Crystal record: PbGe3SSe3 (R3m)

PbGe3SSe3 was derived from SnGe3SSe3 (R3m; itself made from GeSe by substitution) by replacing Sn by Pb.

Method
We optimised the atoms and lattice with plane-wave PBE in VASP, keeping the symmetry. We then ran r2SCAN (VASP) on the result. For comparison we relaxed it with the machine-learned potential SevenNet-0.

Computing times, on virtual CPUs of a shared server
Method | k-points | One run
PBE (VASP) | 11×11×11 | 2.2 min on 8 CPUs
r2SCAN (VASP) | 11×11×11 | 9 min on 6 CPUs
SevenNet-0 | n/a | under 1 s on 1 CPU
One run is the wall time to compute the 8-atom cell from scratch, at fixed geometry with those k-points, plus any analysis of its bands, orbitals and charges, which differs between methods.

Spin-orbit coupling is left out of the properties listed below, though the crystal holds Pb. The formation energy's elemental references include the S8 molecule.

Structure
The crystal is trigonal (R3m). Its primitive cell in fractional coordinates:
a, b, c = 4.029, 4.029, 14.042 Å; α, β, γ = 98.25°, 81.75°, 120°
S 0.1273 0.8727 0.6182
Ge 0.0017 0.9983 0.9949
Ge 0.7491 0.2509 0.7526
Ge 0.4902 0.5098 0.5293
Se 0.3822 0.6178 0.8533
Se 0.8695 0.1305 0.3914
Se 0.635 0.365 0.095
Pb 0.2449 0.7551 0.2653

Pb has 6 Se at 2.91 to 3.31 Å.

Properties
Band gap (eV): PBE gives 0.46, r2SCAN gives 0.57
Formation energy (eV/atom): PBE gives −0.279, SevenNet-0 gives −0.280
Volume per atom (Å³): PBE gives 24.33, SevenNet-0 gives 25.92
Harmonic-mean electron mass (m_e): PBE gives 0.408, r2SCAN gives 0.295
Harmonic-mean hole mass (m_e): PBE gives 0.25, r2SCAN gives 0.18

In PBE the gap is direct.

Stability
At 0 K, SevenNet-0 finds almost no stiffness against one strain.